Relaxed structures: Zr4Ru7Si6

In Zr4Ru7Si6, one Zr atom in 8 was replaced by Ti, Hf or Ta. All runs used one cell of 34 atoms, in which the atoms and the lattice relaxed.

Zr4Ru7Si6 (Im-3m), relaxed in r2SCAN+SOC:
{"group": "Im-3m", "cell": {"a": 8.027}, "sites": [["Ru", "2a", 0, 0, 0], ["Ru", "12d", 0, 0.25, 0.5], ["Si", "12e", 0, 0, 0.3131], ["Zr", "8c", 0.25, 0.25, 0.25]]}

Ti substituting for Zr in Zr4Ru7Si6 (Im-3m), 1 in 8, relaxed in r2SCAN:
{"group": "R-3m", "cell": {"a": 11.295, "c": 13.917}, "sites": [["Ru", "6c", 0, 0, 0.2478], ["Ru", "18f", 0, 0.2507, 0], ["Ru", "18g", 0, 0.2452, 0.5], ["Si", "18h", 0.1024, 0.2047, 0.6452], ["Si", "18h", 0.1049, 0.2099, 0.1447], ["Ti", "3b", 0, 0, 0.5], ["Zr", "3a", 0, 0, 0], ["Zr", "9d", 0, 0.5, 0.5], ["Zr", "9e", 0, 0.5, 0]]}

Ti substituting for Zr in Zr4Ru7Si6 (Im-3m), 1 in 8, relaxed in PBEsol:
{"group": "R-3m", "cell": {"a": 11.228, "c": 13.84}, "sites": [["Ru", "6c", 0, 0, 0.2476], ["Ru", "18f", 0, 0.2506, 0], ["Ru", "18g", 0, 0.2451, 0.5], ["Si", "18h", 0.1018, 0.2036, 0.6457], ["Si", "18h", 0.1044, 0.2089, 0.1452], ["Ti", "3b", 0, 0, 0.5], ["Zr", "3a", 0, 0, 0], ["Zr", "9d", 0, 0.5, 0.5], ["Zr", "9e", 0, 0.5, 0]]}

Ti substituting for Zr in Zr4Ru7Si6 (Im-3m), 1 in 8, relaxed in r2SCAN+SOC:
{"group": "R-3m", "cell": {"a": 11.295, "c": 13.917}, "sites": [["Ru", "6c", 0, 0, 0.2478], ["Ru", "18f", 0, 0.2508, 0], ["Ru", "18g", 0, 0.2453, 0.5], ["Si", "18h", 0.1024, 0.2047, 0.6452], ["Si", "18h", 0.1049, 0.2099, 0.1447], ["Ti", "3b", 0, 0, 0.5], ["Zr", "3a", 0, 0, 0], ["Zr", "9d", 0, 0.5, 0.5], ["Zr", "9e", 0, 0.5, 0]]}

Hf substituting for Zr in Zr4Ru7Si6 (Im-3m), 1 in 8, relaxed in r2SCAN:
{"group": "R-3m", "cell": {"a": 11.339, "c": 13.909}, "sites": [["Hf", "3b", 0, 0, 0.5], ["Ru", "6c", 0, 0, 0.2493], ["Ru", "18f", 0, 0.2502, 0], ["Ru", "18g", 0, 0.2491, 0.5], ["Si", "18h", 0.1039, 0.2079, 0.6456], ["Si", "18h", 0.1045, 0.2089, 0.1454], ["Zr", "3a", 0, 0, 0], ["Zr", "9d", 0, 0.5, 0.5], ["Zr", "9e", 0, 0.5, 0]]}

Hf substituting for Zr in Zr4Ru7Si6 (Im-3m), 1 in 8, relaxed in PBEsol:
{"group": "R-3m", "cell": {"a": 11.274, "c": 13.828}, "sites": [["Hf", "3b", 0, 0, 0.5], ["Ru", "6c", 0, 0, 0.2494], ["Ru", "18f", 0, 0.2501, 0], ["Ru", "18g", 0, 0.2492, 0.5], ["Si", "18h", 0.1035, 0.207, 0.6462], ["Si", "18h", 0.1039, 0.2079, 0.1459], ["Zr", "3a", 0, 0, 0], ["Zr", "9d", 0, 0.5, 0.5], ["Zr", "9e", 0, 0.5, 0]]}

Hf substituting for Zr in Zr4Ru7Si6 (Im-3m), 1 in 8, relaxed in r2SCAN+SOC:
{"group": "R-3m", "cell": {"a": 11.339, "c": 13.909}, "sites": [["Hf", "3b", 0, 0, 0.5], ["Ru", "6c", 0, 0, 0.2493], ["Ru", "18f", 0, 0.2502, 0], ["Ru", "18g", 0, 0.2491, 0.5], ["Si", "18h", 0.1039, 0.2078, 0.6456], ["Si", "18h", 0.1045, 0.2089, 0.1454], ["Zr", "3a", 0, 0, 0], ["Zr", "9d", 0, 0.5, 0.5], ["Zr", "9e", 0, 0.5, 0]]}

Ta substituting for Zr in Zr4Ru7Si6 (Im-3m), 1 in 8, relaxed in r2SCAN:
{"group": "R-3m", "cell": {"a": 11.314, "c": 13.892}, "sites": [["Ru", "6c", 0, 0, 0.2507], ["Ru", "18f", 0, 0.2501, 0], ["Ru", "18g", 0, 0.2458, 0.5], ["Si", "18h", 0.103, 0.206, 0.6451], ["Si", "18h", 0.1048, 0.2096, 0.1453], ["Ta", "3b", 0, 0, 0.5], ["Zr", "3a", 0, 0, 0], ["Zr", "9d", 0, 0.5, 0.5], ["Zr", "9e", 0, 0.5, 0]]}

Ta substituting for Zr in Zr4Ru7Si6 (Im-3m), 1 in 8, relaxed in PBEsol:
{"group": "R-3m", "cell": {"a": 11.251, "c": 13.814}, "sites": [["Ru", "6c", 0, 0, 0.2504], ["Ru", "18f", 0, 0.2501, 0], ["Ru", "18g", 0, 0.246, 0.5], ["Si", "18h", 0.1027, 0.2053, 0.6457], ["Si", "18h", 0.1042, 0.2084, 0.1459], ["Ta", "3b", 0, 0, 0.5], ["Zr", "3a", 0, 0, 0], ["Zr", "9d", 0, 0.5, 0.5], ["Zr", "9e", 0, 0.5, 0]]}

Ta substituting for Zr in Zr4Ru7Si6 (Im-3m), 1 in 8, relaxed in r2SCAN+SOC:
{"group": "R-3m", "cell": {"a": 11.314, "c": 13.893}, "sites": [["Ru", "6c", 0, 0, 0.2507], ["Ru", "18f", 0, 0.2502, 0], ["Ru", "18g", 0, 0.2458, 0.5], ["Si", "18h", 0.103, 0.206, 0.6451], ["Si", "18h", 0.1048, 0.2096, 0.1453], ["Ta", "3b", 0, 0, 0.5], ["Zr", "3a", 0, 0, 0], ["Zr", "9d", 0, 0.5, 0.5], ["Zr", "9e", 0, 0.5, 0]]}
